Relaxed structures: Ga2AlAs3

The outermost plane of As on both faces of a (11-20) film of Ga2AlAs3 was replaced by N or Sb. The film has 24 atoms in its cell. They relaxed, at the in-plane lattice that an earlier step gave it.

A (11-20) film of Ga2AlAs3, about 8 Å thick ({110} on the underlying cubic axes), relaxed in PBEsol (VASP):
24
Lattice="9.8486 0 0 0 6.9682 0 0 0 19.0149" pbc="T T F"
As 9.031 1.149 6.243
As 2.486 3.463 6.257
As 5.762 5.788 6.258
Ga 6.725 0.935 6.996
Al 0.176 3.239 7.026
Ga 3.446 5.579 6.99
Al 9.747 0.141 8.371
Ga 3.194 2.444 8.389
Ga 6.475 4.77 8.393
As 2.371 0.117 8.558
As 5.657 2.443 8.563
As 8.946 4.774 8.569
As 8.946 1.289 10.446
As 2.371 3.601 10.457
As 5.657 5.927 10.452
Ga 6.475 1.286 10.622
Al 9.747 3.625 10.643
Ga 3.194 5.928 10.626
Ga 3.446 2.095 12.025
Ga 6.725 4.419 12.019
Al 0.176 6.723 11.989
As 5.762 2.304 12.757
As 9.031 4.633 12.772
As 2.486 6.947 12.758

A (11-20) film of Ga2AlAs3, about 8 Å thick ({110} on the underlying cubic axes), relaxed in LDA (SIESTA):
24
Lattice="9.8486 0 0 0 6.9682 0 0 0 19.0149" pbc="T T F"
As 9.033 1.148 6.267
As 2.486 3.461 6.28
As 5.767 5.782 6.281
Ga 6.723 0.935 7.002
Al 0.168 3.25 7.019
Ga 3.447 5.579 6.999
Al 9.747 0.136 8.383
Ga 3.193 2.442 8.405
Ga 6.481 4.769 8.409
As 2.366 0.118 8.556
As 5.655 2.446 8.561
As 8.95 4.774 8.57
As 8.95 1.29 10.445
As 2.366 3.602 10.459
As 5.655 5.93 10.454
Ga 6.481 1.285 10.606
Al 9.747 3.62 10.632
Ga 3.193 5.927 10.61
Ga 3.447 2.095 12.016
Ga 6.723 4.419 12.013
Al 0.168 6.734 11.996
As 5.767 2.298 12.734
As 9.033 4.633 12.748
As 2.486 6.945 12.735

A (11-20) film of Ga2AlAs3, about 8 Å thick ({110} on the underlying cubic axes), with N for the outermost As, relaxed in PBEsol (VASP):
24
Lattice="9.8486 0 0 0 6.9682 0 0 0 19.5598" pbc="T T F"
N 5.321 5.503 7.313
N 9.644 1.854 7.442
Al 0.707 3.334 7.55
N 2.53 3.586 7.454
Ga 3.451 5.163 7.539
Ga 5.447 0.32 7.636
Ga 6.689 4.581 8.331
As 9.08 5.108 8.532
As 2.395 0.06 8.671
Al 9.672 0.642 8.704
Ga 3.274 2.426 8.798
As 5.805 2.264 8.877
As 5.805 5.748 10.682
Ga 3.274 5.91 10.762
As 2.395 3.544 10.889
Al 9.672 4.126 10.856
As 9.08 1.623 11.028
Ga 6.689 1.097 11.228
Ga 5.447 3.804 11.924
Ga 3.451 1.679 12.021
Al 0.707 6.818 12.01
N 2.53 0.102 12.106
N 9.644 5.339 12.118
N 5.321 2.019 12.246

A (11-20) film of Ga2AlAs3, about 8 Å thick ({110} on the underlying cubic axes), with N for the outermost As, relaxed in LDA (SIESTA):
24
Lattice="9.8486 0 0 0 6.9682 0 0 0 19.5598" pbc="T T F"
N 5.325 5.515 7.339
N 9.678 1.835 7.474
Ga 3.506 5.059 7.511
Al 0.722 3.313 7.595
N 2.543 3.524 7.55
Ga 5.097 0.333 7.767
Ga 6.681 4.656 8.392
As 2.482 0.09 8.515
As 9.112 5.1 8.532
Al 9.62 0.634 8.727
As 5.885 2.282 8.867
Ga 3.365 2.5 8.956
Ga 3.365 5.984 10.604
As 5.885 5.766 10.692
Al 9.62 4.118 10.833
As 9.112 1.616 11.028
As 2.482 3.575 11.045
Ga 6.681 1.172 11.168
Ga 5.097 3.817 11.792
N 2.543 0.04 12.009
Ga 3.506 1.575 12.048
Al 0.722 6.798 11.965
N 9.678 5.319 12.085
N 5.325 2.031 12.221

A (11-20) film of Ga2AlAs3, about 8 Å thick ({110} on the underlying cubic axes), with Sb for the outermost As, relaxed in PBEsol (VASP):
24
Lattice="9.8486 0 0 0 6.9682 0 0 0 19.5598" pbc="T T F"
Sb 9.069 1.098 6.232
Sb 2.524 3.407 6.258
Sb 5.782 5.762 6.27
Ga 6.687 1.01 7.224
Ga 3.387 5.643 7.216
Al 0.129 3.304 7.261
Al 9.763 0.124 8.627
Ga 3.209 2.419 8.639
Ga 6.48 4.76 8.641
As 2.377 0.104 8.882
As 5.665 2.44 8.879
As 8.945 4.772 8.892
As 8.945 1.288 10.668
As 2.377 3.588 10.678
As 5.665 5.924 10.68
Ga 6.48 1.275 10.918
Al 9.763 3.608 10.932
Ga 3.209 5.903 10.921
Ga 3.387 2.159 12.344
Ga 6.687 4.494 12.336
Al 0.129 6.788 12.299
Sb 5.782 2.277 13.29
Sb 9.069 4.582 13.328
Sb 2.524 6.891 13.302

A (11-20) film of Ga2AlAs3, about 8 Å thick ({110} on the underlying cubic axes), with Sb for the outermost As, relaxed in LDA (SIESTA):
24
Lattice="9.8486 0 0 0 6.9682 0 0 0 19.5598" pbc="T T F"
Sb 9.07 1.098 6.266
Sb 2.522 3.407 6.29
Sb 5.787 5.754 6.302
Ga 6.683 1.011 7.227
Al 0.119 3.318 7.248
Ga 3.388 5.646 7.221
Al 9.764 0.116 8.64
Ga 3.209 2.419 8.655
Ga 6.489 4.755 8.658
As 2.372 0.107 8.878
As 5.663 2.441 8.878
As 8.95 4.77 8.892
As 8.95 1.285 10.668
As 2.372 3.591 10.681
As 5.663 5.925 10.682
Ga 6.489 1.271 10.902
Al 9.764 3.6 10.92
Ga 3.209 5.903 10.905
Ga 3.388 2.162 12.339
Ga 6.683 4.495 12.333
Al 0.119 6.802 12.312
Sb 5.787 2.27 13.258
Sb 9.07 4.582 13.294
Sb 2.522 6.891 13.27
